Relaxed structures from a DFT study of As on Al's site in MgAl2O4 (Fd-3m)

They can include metastable forms and reference structures, such as a clean host or a free molecule. Learned potentials proposed many of the starting structures, and made any amorphous part.

A periodic cell (Al23AsMg12O48), relaxed in HSE06:
84
Lattice="-8.0847 -4.0424 4.0424 -4.0424 4.0424 8.0847 -4.0424 8.0847 -4.0424" pbc="T T T"
Al -4.014 6.109 -1.96
Al -6.072 8.077 -2.011
O -5.939 6.162 -1.913
O -9.964 3.95 -0.115
O -4.168 6.194 -0.065
O -5.977 7.959 -0.101
Al -2.027 2.018 0.007
Al -8.063 4.037 -0.02
Al -6.069 6.057 0.006
O -3.934 1.9 0.121
O -6.16 4.155 0.114
O -7.97 5.922 0.077
Mg -7.082 1.005 1.02
Mg -11.149 5.007 0.989
Mg -7.075 9.101 0.998
O -3.938 0.1 1.918
O -2.142 1.902 1.918
O -7.969 4.123 1.882
O -6.197 5.953 1.925
O -10.184 1.945 1.954
Al -4.048 2.015 2.028
Al -6.065 4.038 2.024
Al -8.123 6.006 1.971
O -8.263 7.904 1.968
Al -10.064 0.031 2.075
O -5.954 2.128 2.136
O -4.157 3.93 2.137
O -10.037 6.128 2.102
O -8.177 -0.115 2.162
O -12.253 3.95 2.174
Mg -5.061 -1.017 3.04
Mg -5.039 7.056 3.035
Mg -9.073 3.065 3.066
O -8.208 -1.932 3.93
O -4.16 2.13 3.935
O -5.954 3.922 3.938
O -8.265 5.996 3.874
O -10.171 7.903 3.875
O -9.976 -0.115 3.962
Al -8.09 -0.006 4.048
Al -6.068 2.013 4.047
Al -4.044 4.036 4.044
Al -10.167 6.006 4.016
As -8.089 8.078 4.049
O -6.204 0.103 4.135
Al -12.159 4.037 4.075
O -7.971 1.919 4.168
O -10.257 4.123 4.17
O -12.062 5.921 4.168
O -6.011 8.252 4.22
O -7.915 10.166 4.223
Mg -11.118 1.005 5.056
Mg -7.072 5.027 5.067
Mg -11.14 9.1 5.063
O -8.004 0.103 5.934
O -10.214 5.953 5.941
Al -6.118 -0.044 6.021
O -6.171 1.887 5.967
O -12.024 4.155 5.978
O -3.936 4.151 5.954
Al -8.091 2.013 6.071
Al -10.115 4.038 6.073
Al -12.132 6.057 6.069
Al -14.149 8.078 6.066
O -7.918 8.253 6.128
O -10.003 2.128 6.185
O -8.201 3.922 6.184
O -14.051 6.162 6.199
O -5.966 6.185 6.172
O -12.24 7.958 6.161
Mg -9.098 -1.017 7.077
Mg -5.067 3.047 7.072
Mg -9.104 7.056 7.099
O -8.204 2.13 7.979
O -10.002 3.93 7.982
O -12.204 6.194 7.971
Al -10.11 2.015 8.091
Al -8.094 4.036 8.094
Al -14.098 6.108 8.125
O -10.221 0.1 8.2
O -12.017 1.9 8.204
O -6.184 4.151 8.202
O -10.22 1.903 9.996
Al -12.131 2.018 10.112

A periodic cell (Al23AsMg12O48, charge -1, net moment 1 μB), relaxed in HSE06:
84
Lattice="-8.0847 -4.0424 4.0424 -4.0424 4.0424 8.0847 -4.0424 8.0847 -4.0424" pbc="T T T"
Al -3.985 6.184 -1.954
Al -6.082 8.089 -1.995
O -5.938 6.188 -1.923
O -9.878 4.019 -0.158
Al -8.016 4.036 -0.068
O -6.019 7.96 -0.069
Al -2.035 2.025 -0.003
Al -6.069 6.057 0.006
O -4.196 6.204 -0.046
O -3.941 1.908 0.109
O -6.118 4.155 0.081
O -7.941 5.911 0.057
Mg -11.2 4.903 0.939
Mg -7.09 1.021 1.014
Mg -7.108 9.085 1.053
O -7.926 4.053 1.794
O -3.945 0.104 1.917
O -2.156 1.914 1.916
O -6.2 5.926 1.935
O -10.124 1.996 2.014
Al -4.047 2.015 2.027
Al -6.055 4.026 2.007
Al -8.153 5.931 1.965
O -10.098 6.076 2.04
O -8.272 7.811 1.961
Al -10.158 7.982 1.98
Al -10.063 0.09 2.075
O -5.939 2.117 2.138
O -4.15 3.926 2.137
O -8.172 -0.11 2.162
O -12.296 4.019 2.26
Mg -5.055 -1.033 3.049
Mg -9.022 3.169 3.116
Mg -5.094 7.072 3.066
O -8.375 5.617 3.763
O -8.222 -1.938 3.916
O -4.153 2.122 3.945
O -5.943 3.91 3.941
O -10.177 7.811 3.866
O -9.976 -0.11 3.966
Al -8.09 -0.006 4.048
Al -4.045 4.036 4.046
Al -10.173 5.931 3.986
As -8.09 8.079 4.049
O -6.204 0.098 4.132
Al -6.059 2.006 4.058
Al -12.206 4.036 4.122
O -7.958 1.926 4.181
O -10.344 4.053 4.212
O -12.081 5.911 4.197
O -6.002 8.346 4.231
O -7.805 10.539 4.333
Mg -11.124 1.021 5.048
Mg -7.092 5.034 5.046
Mg -11.085 9.085 5.031
O -8.007 0.098 5.935
O -3.94 4.163 5.944
O -10.203 5.927 5.939
O -6.152 1.859 5.986
O -12.057 4.155 6.02
Al -8.08 2.006 6.079
Al -10.131 4.026 6.083
Al -12.132 6.057 6.069
O -12.207 7.959 6.119
Al -14.133 8.089 6.056
O -7.907 8.346 6.136
O -10 2.117 6.199
O -8.197 3.91 6.195
O -14.061 6.188 6.201
O -5.985 6.213 6.153
Mg -9.072 7.072 7.044
Mg -9.089 -1.033 7.083
Mg -5.046 3.038 7.093
O -12.184 6.204 7.942
O -8.193 2.122 7.985
O -10.001 3.926 7.989
Al -10.111 2.015 8.091
Al -8.093 4.036 8.094
O -10.221 0.104 8.193
O -12.029 1.908 8.197
O -6.194 4.163 8.198
Al -14.092 6.184 8.153
O -10.222 1.914 9.983
Al -12.141 2.025 10.103

A periodic cell (Al23AsMg12O48, charge -2), relaxed in HSE06:
84
Lattice="-8.0847 -4.0424 4.0424 -4.0424 4.0424 8.0847 -4.0424 8.0847 -4.0424" pbc="T T T"
Al -6.091 8.096 -1.979
O -5.929 6.207 -1.932
Al -3.962 6.233 -1.937
O -9.803 4.068 -0.202
Al -7.97 4.037 -0.112
Al -2.032 2.021 -0.013
O -6.078 4.156 0.05
O -7.916 5.904 0.035
Al -6.068 6.058 0.008
O -4.221 6.215 -0.019
O -6.059 7.959 -0.036
O -3.939 1.908 0.101
Mg -11.238 4.791 0.899
Mg -7.098 1.033 1.013
Mg -7.143 9.076 1.105
O -7.882 4.006 1.721
O -3.95 0.106 1.916
O -2.169 1.919 1.915
O -6.206 5.909 1.945
O -8.293 7.743 1.94
Al -4.048 2.016 2.028
Al -6.044 4.019 1.992
Al -8.174 5.882 1.951
O -10.137 6.031 1.997
Al -10.162 7.941 1.979
Al -10.064 0.133 2.076
O -10.079 2.04 2.055
O -5.928 2.11 2.14
O -4.143 3.925 2.138
O -8.169 -0.109 2.164
O -12.339 4.067 2.334
Mg -5.055 -1.045 3.055
Mg -5.145 7.082 3.103
Mg -8.982 3.28 3.155
O -8.466 5.334 3.672
O -10.209 7.741 3.843
O -8.224 -1.947 3.913
O -5.946 3.914 3.941
O -9.972 -0.109 3.97
Al -8.091 -0.007 4.047
O -4.154 2.119 3.955
Al -10.187 5.882 3.965
As -8.095 8.084 4.046
O -6.208 0.095 4.127
Al -6.062 2.008 4.067
Al -4.053 4.035 4.054
O -7.955 1.933 4.182
Al -12.249 4.038 4.167
O -12.106 5.902 4.223
O -5.985 8.415 4.249
O -10.416 4.006 4.255
O -7.71 10.827 4.429
Mg -11.125 1.033 5.04
Mg -7.133 5.098 5.005
Mg -11.034 9.076 4.995
O -8.014 0.096 5.928
O -3.942 4.157 5.946
O -10.193 5.91 5.931
O -6.15 1.845 5.987
Al -8.072 2.008 6.076
Al -10.147 4.019 6.094
O -12.088 4.156 6.062
Al -12.132 6.057 6.069
O -5.99 6.227 6.149
O -12.175 7.959 6.08
O -9.998 2.11 6.21
O -8.197 3.913 6.192
O -14.071 6.208 6.208
O -7.886 8.417 6.164
Mg -9.034 7.081 6.994
Mg -9.081 -1.045 7.083
Mg -5.002 2.965 7.137
O -12.16 6.213 7.917
O -8.184 2.119 7.984
O -10 3.924 7.995
Al -10.111 2.015 8.09
Al -8.085 4.035 8.085
O -10.222 0.106 8.187
O -12.038 1.909 8.198
O -6.192 4.157 8.197
Al -14.076 6.234 8.176
O -10.224 1.92 9.97
Al -10.076 0.012 10.088
Al -12.152 2.021 10.105

A periodic cell (Al23AsMg12O48, charge -3, net moment 1 μB), relaxed in HSE06:
84
Lattice="-8.0847 -4.0424 4.0424 -4.0424 4.0424 8.0847 -4.0424 8.0847 -4.0424" pbc="T T T"
O -5.955 6.258 -1.881
Al -3.954 6.252 -1.926
O -3.705 4.452 -1.68
O -9.799 4.043 -0.214
Al -7.967 4.036 -0.118
Al -2.013 2.025 -0.022
O -6.068 4.164 0.044
O -7.917 5.904 0.024
Al -6.073 6.078 0.009
O -4.23 6.255 0.015
O -6.073 7.988 -0.031
O -3.931 1.916 0.085
Mg -11.221 4.758 0.879
Mg -7.085 1.031 1.002
Mg -7.169 9.064 1.129
O -7.868 4.03 1.715
O -3.954 0.124 1.908
O -2.151 1.932 1.912
Al -8.171 5.938 1.942
O -6.207 5.93 1.94
O -8.338 7.769 1.915
Al -10.149 7.922 1.927
Al -4.038 2.03 2.011
O -10.036 2.091 2.034
Al -6.04 4.041 1.976
O -10.118 5.982 1.954
Al -2.05 0.03 2.08
Al -10.014 0.151 2.063
O -5.92 2.127 2.125
O -4.134 3.934 2.123
O -8.13 -0.12 2.164
O -12.327 4.067 2.324
Mg -5.042 -1.046 3.044
Mg -8.963 3.316 3.136
Mg -5.17 7.094 3.127
O -8.438 5.4 3.667
O -10.448 7.663 3.703
O -8.199 -1.972 3.901
O -4.152 2.129 3.94
O -5.939 3.932 3.932
O -9.908 -0.124 3.977
Al -8.068 -0.005 4.028
Al -4.042 4.036 4.044
Al -10.198 5.864 3.957
O -6.204 0.106 4.086
Al -6.058 2.024 4.054
O -7.944 1.962 4.155
Al -12.266 4.036 4.181
O -10.407 4.006 4.244
O -12.14 5.859 4.234
O -5.957 8.388 4.295
O -7.707 10.761 4.4
As -8.564 8.09 4.516
Mg -11.119 1.017 4.981
Mg -7.139 5.109 5.022
Mg -10.981 9.071 4.997
O -8.02 0.109 5.868
O -3.931 4.138 5.941
O -6.147 1.864 5.965
O -10.246 5.856 5.956
Al -14.102 8.073 6.043
Al -8.061 2.003 6.054
Al -10.163 4 6.094
O -12.093 4.129 6.074
Al -12.136 6.039 6.076
O -5.964 6.21 6.149
O -12.169 7.952 6.068
O -9.995 2.098 6.195
O -8.197 3.91 6.186
O -14.068 6.185 6.208
Mg -9.039 7.088 6.938
Mg -9.022 -1.031 7.08
Mg -5.02 2.96 7.143
O -12.149 6.21 7.92
O -8.169 2.114 7.973
O -9.992 3.906 7.997
Al -10.095 2 8.082
Al -8.077 4.036 8.078
O -10.207 0.096 8.178
O -12.025 1.901 8.194
O -6.186 4.16 8.199
Al -14.068 6.177 8.173
O -10.208 1.902 9.963
Al -12.136 2.005 10.1

A periodic cell (Al23AsMg12O48, charge -4), relaxed in HSE06:
84
Lattice="-8.0847 -4.0424 4.0424 -4.0424 4.0424 8.0847 -4.0424 8.0847 -4.0424" pbc="T T T"
Al -6.075 8.068 -1.963
O -5.9 6.181 -1.938
Al -3.935 6.175 -1.933
O -3.77 4.366 -1.789
O -9.795 4.077 -0.195
Al -7.938 4.039 -0.131
O -6.058 7.943 -0.053
Al -2.016 2 0.006
O -6.046 4.104 0.027
O -7.868 5.85 -0.017
Al -6.033 6.023 -0.01
O -4.2 6.232 -0.002
O -3.923 1.897 0.121
Mg -11.243 4.745 0.914
Mg -7.174 1.014 1.012
Mg -7.093 9.034 1.203
O -8.502 7.647 1.589
O -7.871 4.009 1.724
O -3.943 0.092 1.934
O -2.15 1.901 1.935
O -6.128 5.807 1.856
Al -8.122 5.896 1.945
Al -6.022 3.983 1.955
O -10.202 5.968 2.024
Al -10.22 7.919 1.99
Al -10.071 0.163 2.141
Al -4.033 1.993 2.055
O -10.093 2.119 2.116
O -5.927 2.092 2.135
O -4.114 3.893 2.144
O -8.144 -0.128 2.243
O -12.336 4.04 2.336
Mg -5.235 7.131 3.058
Mg -5.034 -1.009 3.168
Mg -8.991 3.346 3.165
As -7.489 8.094 3.45
O -8.463 5.398 3.684
O -10.334 7.764 3.777
O -8.221 -1.98 3.939
O -5.934 3.914 3.934
Al -10.189 5.955 3.945
O -9.95 -0.126 4.025
O -4.142 2.111 3.978
Al -8.106 0.006 4.066
O -6.29 0.137 4.098
Al -6.07 2.012 4.076
Al -4.044 4.043 4.058
O -7.977 1.989 4.187
Al -12.245 4.042 4.171
O -12.119 5.894 4.215
O -10.412 4.044 4.264
O -7.718 10.768 4.427
Mg -11.129 1.031 5.037
Mg -7.097 5.146 4.973
Mg -10.991 9.083 4.959
O -8.062 0.132 5.913
O -3.922 4.173 5.947
O -10.181 5.945 5.914
O -6.178 1.88 5.983
Al -12.112 6.099 6.049
Al -8.081 2.045 6.069
Al -10.152 4.059 6.087
O -12.064 4.182 6.072
O -13.976 6.318 6.15
O -12.142 8.015 6.063
O -10.008 2.143 6.208
O -8.194 3.957 6.191
O -5.976 6.207 6.187
Mg -8.986 7.084 6.956
Mg -9.064 -1.027 7.099
Mg -4.963 2.936 7.105
O -12.105 6.266 7.891
O -8.192 2.147 7.979
O -10.003 3.952 7.999
Al -10.124 2.052 8.092
Al -8.079 4.043 8.093
O -10.214 0.151 8.174
O -12.048 1.934 8.198
O -6.178 4.129 8.206
Al -14.059 6.239 8.151
O -13.752 4.472 8.497
O -10.206 1.955 9.988
Al -10.029 0.06 10.083
Al -12.149 2.034 10.122

A periodic cell (Al23AsMg12O48, charge +2), relaxed in DD-RSH-CAM:
84
Lattice="-8.0847 -4.0424 4.0424 -4.0424 4.0424 8.0847 -4.0424 8.0847 -4.0424" pbc="T T T"
Al -4.05 6.107 -1.979
O -5.928 6.175 -1.909
O -10.002 3.924 -0.099
O -4.144 6.162 -0.119
O -5.937 7.966 -0.115
Al -2.02 2.018 0.008
Al -8.08 4.042 -0.003
Al -6.061 6.064 -0.001
O -3.921 1.91 0.111
O -6.186 4.161 0.115
O -7.978 5.965 0.119
Mg -7.048 1.004 1.012
Mg -11.11 5.087 1.015
Mg -7.038 9.131 0.979
O -3.919 0.112 1.902
O -10.253 1.87 1.872
O -2.132 1.907 1.906
O -7.984 4.161 1.919
O -6.195 5.952 1.907
Al -2.025 0.011 2.015
Al -4.04 2.021 2.021
Al -6.055 4.031 2.027
Al -8.073 6.02 1.98
O -8.204 -0.103 2.12
Al -10.061 -0.016 2.065
O -5.948 2.136 2.136
O -12.223 3.925 2.122
O -4.162 3.93 2.14
O -9.955 6.215 2.17
O -8.157 8.012 2.226
Mg -5.053 -1.004 3.008
Mg -9.098 2.998 3.027
Mg -5.02 7.039 2.998
O -8.197 -1.889 3.928
O -10.005 -0.103 3.921
O -4.159 2.133 3.93
O -5.953 3.927 3.93
Al -8.083 0 4.042
Al -6.061 2.024 4.034
Al -12.128 4.042 4.045
Al -4.04 4.042 4.043
O -8.158 6.267 3.966
O -9.9 8.012 3.968
As -8.084 8.084 4.043
O -10.205 4.161 4.14
O -12.005 5.966 4.146
Al -10.145 6.021 4.052
O -6.267 8.158 4.116
O -8.007 9.901 4.119
O -6.16 0.103 4.163
O -7.968 1.89 4.156
Mg -11.112 1.003 5.077
Mg -7.039 5.029 5.086
Mg -11.146 9.131 5.087
O -12.01 4.161 5.938
O -10.217 5.952 5.93
O -8.008 8.159 5.859
Al -6.105 0.016 6.02
O -7.961 0.103 5.965
O -6.174 1.89 5.951
O -3.929 4.158 5.956
Al -8.091 2.024 6.063
Al -10.097 4.032 6.069
Al -12.125 6.064 6.063
O -9.989 2.136 6.177
O -8.194 3.927 6.171
O -14.033 6.175 6.197
O -5.949 6.195 6.176
O -12.241 7.966 6.188
Mg -5.084 3.055 7.041
Mg -9.117 -1.004 7.072
Mg -9.127 7.039 7.105
O -8.194 2.133 7.965
O -9.985 3.93 7.963
O -12.244 6.161 7.98
Al -10.104 2.021 8.085
Al -8.083 4.043 8.085
Al -14.105 6.107 8.075
O -10.222 0.112 8.206
O -12.013 1.91 8.203
O -6.169 4.158 8.196
O -10.219 1.907 9.992
Al -10.111 0.011 10.099
Al -12.117 2.018 10.105

A periodic cell (Al23AsMg12O48, charge +1, net moment 1 μB), relaxed in DD-RSH-CAM:
84
Lattice="-8.0847 -4.0424 4.0424 -4.0424 4.0424 8.0847 -4.0424 8.0847 -4.0424" pbc="T T T"
Al -4.028 6.108 -1.976
O -5.929 6.174 -1.911
O -9.982 3.936 -0.111
O -4.152 6.182 -0.101
O -5.949 7.964 -0.116
Al -2.02 2.02 0.005
Al -8.071 4.042 -0.012
Al -6.061 6.064 0
O -3.924 1.907 0.116
O -6.174 4.163 0.115
O -7.97 5.945 0.1
Mg -7.061 1.008 1.013
Mg -11.125 5.054 1
Mg -7.05 9.12 0.981
O -3.924 0.111 1.906
O -10.214 1.911 1.911
O -2.135 1.907 1.908
O -7.972 4.149 1.899
O -6.193 5.953 1.91
Al -2.024 0.005 2.018
Al -4.04 2.021 2.021
Al -6.057 4.037 2.024
Al -8.095 6.019 1.976
O -8.19 -0.108 2.14
Al -10.061 0.011 2.064
O -5.945 2.136 2.134
O -12.236 3.936 2.143
O -4.157 3.932 2.136
O -9.994 6.174 2.131
O -8.208 7.959 2.087
Mg -5.054 -1.008 3.021
Mg -9.082 3.031 3.042
Mg -5.021 7.05 3.01
O -8.202 -1.905 3.923
O -9.985 -0.108 3.934
O -4.157 2.136 3.926
O -5.948 3.926 3.93
O -8.209 6.13 3.915
O -10.038 7.959 3.917
Al -8.083 0 4.042
Al -6.06 2.023 4.037
Al -4.038 4.042 4.04
Al -10.149 6.019 4.03
As -8.083 8.085 4.042
O -6.18 0.108 4.15
Al -12.137 4.042 4.054
O -7.964 1.905 4.161
O -10.226 4.149 4.153
O -12.025 5.945 4.154
O -6.128 8.211 4.167
O -7.956 10.04 4.169
Mg -11.111 1.008 5.064
Mg -7.049 5.028 5.075
Mg -11.144 9.12 5.074
O -7.975 0.108 5.945
O -3.928 4.158 5.949
O -10.215 5.953 5.931
Al -6.105 -0.011 6.02
O -6.172 1.889 5.953
O -12.01 4.163 5.951
O -7.958 8.211 5.997
Al -8.088 2.023 6.065
Al -10.101 4.037 6.068
Al -12.125 6.064 6.063
O -9.991 2.136 6.179
O -8.195 3.926 6.177
O -14.036 6.174 6.195
O -5.951 6.196 6.174
O -12.241 7.964 6.176
Mg -9.104 -1.008 7.071
Mg -5.073 3.057 7.051
Mg -9.115 7.05 7.104
O -8.199 2.136 7.968
O -9.988 3.932 7.968
O -12.225 6.182 7.972
Al -10.104 2.021 8.085
Al -8.085 4.043 8.087
Al -14.101 6.108 8.097
O -10.219 0.111 8.201
O -12.009 1.906 8.201
O -6.175 4.158 8.197
O -10.217 1.906 9.99
Al -10.107 0.005 10.101
Al -12.12 2.02 10.104

A periodic cell (Al23AsMg12O48), relaxed in DD-RSH-CAM:
84
Lattice="-8.0847 -4.0424 4.0424 -4.0424 4.0424 8.0847 -4.0424 8.0847 -4.0424" pbc="T T T"
Al -4.014 6.111 -1.958
Al -6.071 8.077 -2.011
O -5.938 6.164 -1.911
O -9.962 3.946 -0.118
O -4.171 6.198 -0.069
O -5.972 7.955 -0.105
Al -2.026 2.019 0.008
Al -8.065 4.037 -0.019
Al -6.069 6.057 0.006
O -3.931 1.896 0.125
O -6.165 4.159 0.117
O -7.966 5.917 0.08
Mg -7.082 1.006 1.02
Mg -11.148 5.008 0.991
Mg -7.078 9.097 0.994
O -3.934 0.103 1.914
O -2.146 1.898 1.915
O -7.965 4.127 1.879
O -6.198 5.951 1.922
O -10.188 1.942 1.95
Al -4.048 2.015 2.028
Al -6.066 4.038 2.023
Al -8.122 6.004 1.969
O -8.268 7.899 1.976
Al -10.061 0.032 2.077
O -5.95 2.132 2.139
O -4.16 3.927 2.14
O -10.033 6.13 2.105
O -8.18 -0.117 2.166
O -12.256 3.946 2.176
Mg -5.061 -1.017 3.04
Mg -5.035 7.059 3.038
Mg -9.074 3.064 3.065
O -8.212 -1.93 3.927
O -4.164 2.133 3.931
O -5.951 3.918 3.934
O -8.269 6.004 3.869
O -10.163 7.898 3.87
O -9.972 -0.117 3.958
Al -8.09 -0.006 4.048
Al -6.068 2.012 4.046
Al -4.044 4.036 4.044
Al -10.169 6.004 4.016
As -8.089 8.078 4.05
O -6.208 0.106 4.138
Al -12.157 4.037 4.074
O -7.967 1.917 4.171
O -10.259 4.126 4.173
O -12.058 5.917 4.172
O -6.019 8.257 4.225
O -7.91 10.159 4.228
Mg -11.119 1.005 5.056
Mg -7.074 5.024 5.064
Mg -11.144 9.096 5.06
O -8.001 0.106 5.93
O -10.216 5.951 5.94
Al -6.12 -0.044 6.018
O -6.174 1.885 5.964
O -12.021 4.159 5.974
O -3.932 4.155 5.951
Al -8.092 2.012 6.07
Al -10.115 4.038 6.073
Al -12.132 6.057 6.069
Al -14.149 8.078 6.067
O -7.913 8.258 6.12
O -9.999 2.132 6.188
O -8.204 3.918 6.188
O -14.049 6.165 6.2
O -5.963 6.188 6.175
O -12.243 7.955 6.166
Mg -9.098 -1.017 7.077
Mg -5.064 3.051 7.075
Mg -9.101 7.06 7.103
O -8.207 2.133 7.975
O -9.998 3.927 7.978
O -12.207 6.198 7.967
Al -10.11 2.015 8.091
Al -8.094 4.036 8.094
Al -14.097 6.111 8.124
O -10.225 0.103 8.204
O -12.013 1.896 8.208
O -6.187 4.155 8.206
O -10.223 1.899 9.993
Al -12.131 2.019 10.112

A periodic cell (Al23AsMg12O48, charge -1, net moment 1 μB), relaxed in DD-RSH-CAM:
84
Lattice="-8.0847 -4.0424 4.0424 -4.0424 4.0424 8.0847 -4.0424 8.0847 -4.0424" pbc="T T T"
Al -3.987 6.187 -1.96
O -5.939 6.194 -1.92
O -9.876 4.014 -0.162
Al -8.018 4.036 -0.065
O -4.198 6.209 -0.054
O -6.015 7.955 -0.075
Al -2.037 2.024 -0.005
Al -6.069 6.058 0.006
O -3.938 1.907 0.114
O -6.123 4.16 0.087
O -7.939 5.906 0.066
Mg -11.198 4.908 0.941
Mg -7.09 1.022 1.013
Mg -7.108 9.081 1.045
O -7.922 4.059 1.792
O -3.943 0.108 1.914
O -2.159 1.911 1.914
O -6.198 5.921 1.932
Al -2.04 0.004 2.046
O -10.126 1.994 2.013
Al -4.047 2.015 2.027
Al -6.055 4.026 2.009
Al -8.151 5.928 1.972
O -10.096 6.079 2.042
O -8.274 7.804 1.966
Al -10.156 7.98 1.982
Al -10.066 0.093 2.072
O -5.936 2.119 2.141
O -4.152 3.922 2.141
O -8.179 -0.113 2.167
O -12.3 4.014 2.263
Mg -5.054 -1.034 3.049
Mg -9.024 3.165 3.114
Mg -5.086 7.077 3.066
O -8.381 5.606 3.758
O -8.228 -1.936 3.91
O -4.157 2.124 3.941
O -5.939 3.905 3.938
O -10.171 7.804 3.864
O -9.972 -0.113 3.959
Al -8.09 -0.006 4.049
Al -4.047 4.036 4.048
Al -10.166 5.928 3.987
As -8.089 8.078 4.049
O -6.208 0.101 4.138
Al -6.058 2.007 4.059
Al -12.204 4.036 4.12
O -7.952 1.924 4.186
O -10.347 4.058 4.216
O -12.072 5.906 4.199
O -6.008 8.353 4.233
O -7.799 10.551 4.339
Mg -11.125 1.022 5.048
Mg -7.097 5.024 5.041
Mg -11.093 9.081 5.031
O -8 0.101 5.931
O -3.936 4.168 5.941
O -10.206 5.92 5.94
O -6.155 1.858 5.983
O -12.051 4.159 6.016
Al -8.079 2.007 6.08
Al -10.13 4.026 6.084
Al -12.132 6.057 6.07
O -12.213 7.955 6.124
O -7.906 8.353 6.13
O -9.998 2.119 6.203
O -8.201 3.905 6.199
O -14.058 6.194 6.2
O -5.982 6.215 6.156
Mg -9.089 -1.034 7.084
Mg -5.04 3.048 7.098
Mg -9.072 7.077 7.052
O -12.192 6.209 7.941
O -8.198 2.124 7.981
O -9.997 3.922 7.986
Al -10.111 2.015 8.091
Al -8.091 4.036 8.092
O -10.225 0.108 8.196
O -12.024 1.906 8.2
O -6.198 4.168 8.202
Al -14.098 6.187 8.152
O -10.224 1.911 9.979
Al -10.093 0.004 10.098
Al -12.143 2.024 10.101

A periodic cell (Al23AsMg12O48, charge -2), relaxed in DD-RSH-CAM:
84
Lattice="-8.0847 -4.0424 4.0424 -4.0424 4.0424 8.0847 -4.0424 8.0847 -4.0424" pbc="T T T"
O -5.933 6.212 -1.929
Al -3.967 6.236 -1.943
O -9.802 4.06 -0.205
Al -7.975 4.037 -0.109
Al -2.034 2.019 -0.014
O -7.915 5.898 0.043
Al -6.068 6.058 0.007
O -4.221 6.219 -0.027
O -6.055 7.954 -0.042
O -3.937 1.908 0.104
O -6.083 4.162 0.055
Mg -11.236 4.791 0.901
Mg -7.096 1.033 1.013
Mg -7.143 9.07 1.093
O -7.879 4.014 1.719
O -3.948 0.11 1.913
O -2.171 1.916 1.915
O -6.203 5.904 1.942
O -8.297 7.735 1.942
Al -4.047 2.015 2.027
Al -6.045 4.02 1.994
Al -8.171 5.88 1.957
O -10.135 6.034 2.001
Al -10.161 7.937 1.979
Al -2.05 0.011 2.061
Al -10.064 0.136 2.076
O -10.084 2.038 2.052
O -5.923 2.114 2.14
O -4.147 3.919 2.141
O -8.174 -0.111 2.17
O -12.343 4.06 2.336
Mg -5.054 -1.046 3.056
Mg -5.135 7.088 3.102
Mg -8.986 3.281 3.152
O -8.47 5.328 3.668
O -10.206 7.733 3.838
O -8.231 -1.946 3.907
O -4.159 2.122 3.949
O -5.941 3.909 3.936
O -9.967 -0.112 3.965
Al -8.09 -0.006 4.048
Al -10.181 5.88 3.969
As -8.092 8.078 4.045
O -6.212 0.098 4.131
Al -6.061 2.01 4.068
Al -4.054 4.036 4.056
O -7.949 1.933 4.188
Al -12.247 4.037 4.164
O -12.098 5.897 4.224
O -10.419 4.014 4.259
O -5.984 8.424 4.254
O -7.706 10.831 4.432
Mg -11.126 1.032 5.041
Mg -7.137 5.086 5.002
Mg -11.045 9.07 4.995
O -8.008 0.099 5.924
O -3.936 4.162 5.942
O -10.197 5.904 5.934
O -6.154 1.846 5.984
Al -8.071 2.01 6.076
Al -10.145 4.02 6.093
O -12.083 4.162 6.056
Al -12.132 6.059 6.07
O -12.18 7.954 6.085
O -9.998 2.114 6.214
O -8.202 3.909 6.197
O -14.068 6.212 6.205
O -5.985 6.226 6.154
O -7.881 8.426 6.163
Mg -9.036 7.089 7.003
Mg -9.082 -1.045 7.085
Mg -4.998 2.981 7.14
O -12.167 6.217 7.917
O -8.188 2.122 7.979
O -9.996 3.919 7.991
Al -10.111 2.015 8.091
Al -8.082 4.036 8.084
O -10.225 0.11 8.191
O -12.034 1.908 8.202
O -6.196 4.162 8.202
Al -14.082 6.237 8.172
O -10.224 1.916 9.967
Al -10.078 0.01 10.089
Al -12.152 2.019 10.104

A periodic cell (Al23AsMg12O48, charge -3, net moment 1 μB), relaxed in DD-RSH-CAM:
84
Lattice="-8.0847 -4.0424 4.0424 -4.0424 4.0424 8.0847 -4.0424 8.0847 -4.0424" pbc="T T T"
O -5.955 6.265 -1.875
Al -3.951 6.256 -1.932
O -3.7 4.463 -1.699
O -9.798 4.033 -0.219
Al -7.972 4.037 -0.111
Al -2.015 2.022 -0.021
O -7.915 5.898 0.026
Al -6.073 6.078 0.007
O -4.229 6.26 0.003
O -6.059 7.983 -0.038
O -3.928 1.913 0.092
O -6.074 4.17 0.051
Mg -11.217 4.759 0.878
Mg -7.092 1.031 1.002
Mg -7.163 9.056 1.116
O -7.865 4.04 1.716
O -3.951 0.127 1.906
O -2.158 1.925 1.911
Al -8.174 5.939 1.942
O -6.206 5.925 1.936
O -8.347 7.761 1.881
Al -10.147 7.913 1.926
Al -4.042 2.028 2.014
O -10.035 2.094 2.034
Al -6.042 4.041 1.978
O -10.118 5.977 1.951
Al -2.05 0.028 2.078
Al -10.011 0.158 2.062
O -5.919 2.128 2.124
O -4.139 3.928 2.127
O -8.135 -0.123 2.174
O -12.33 4.056 2.32
Mg -5.044 -1.043 3.05
Mg -8.962 3.312 3.133
Mg -5.157 7.101 3.123
O -8.441 5.396 3.661
O -10.43 7.653 3.7
O -8.21 -1.974 3.895
O -4.156 2.132 3.938
O -5.935 3.928 3.927
O -9.911 -0.125 3.972
Al -8.075 -0.006 4.031
Al -4.045 4.036 4.046
Al -10.193 5.86 3.953
O -6.218 0.111 4.093
Al -6.057 2.026 4.052
O -7.936 1.961 4.169
Al -12.256 4.037 4.173
O -10.402 4.017 4.246
O -12.129 5.857 4.23
O -5.924 8.397 4.305
O -7.701 10.762 4.401
As -8.592 8.077 4.545
Mg -11.122 1.021 4.987
Mg -7.143 5.096 5.017
Mg -10.999 9.067 4.999
O -8.014 0.113 5.867
O -3.926 4.144 5.936
O -6.155 1.864 5.96
O -10.249 5.851 5.955
Al -14.104 8.074 6.043
Al -8.063 2.008 6.059
Al -10.162 4.003 6.093
O -12.087 4.132 6.061
Al -12.132 6.037 6.073
O -12.177 7.944 6.076
O -9.995 2.105 6.202
O -8.202 3.909 6.193
O -14.061 6.191 6.208
O -5.961 6.207 6.155
Mg -9.04 7.092 6.957
Mg -9.028 -1.033 7.08
Mg -5.017 2.973 7.146
O -12.151 6.218 7.915
O -8.176 2.118 7.972
O -9.99 3.904 7.994
Al -10.098 2.002 8.085
Al -8.078 4.036 8.079
O -10.21 0.102 8.182
O -12.022 1.898 8.2
O -6.192 4.163 8.203
Al -14.067 6.176 8.175
O -10.208 1.902 9.963
Al -12.137 2.004 10.101
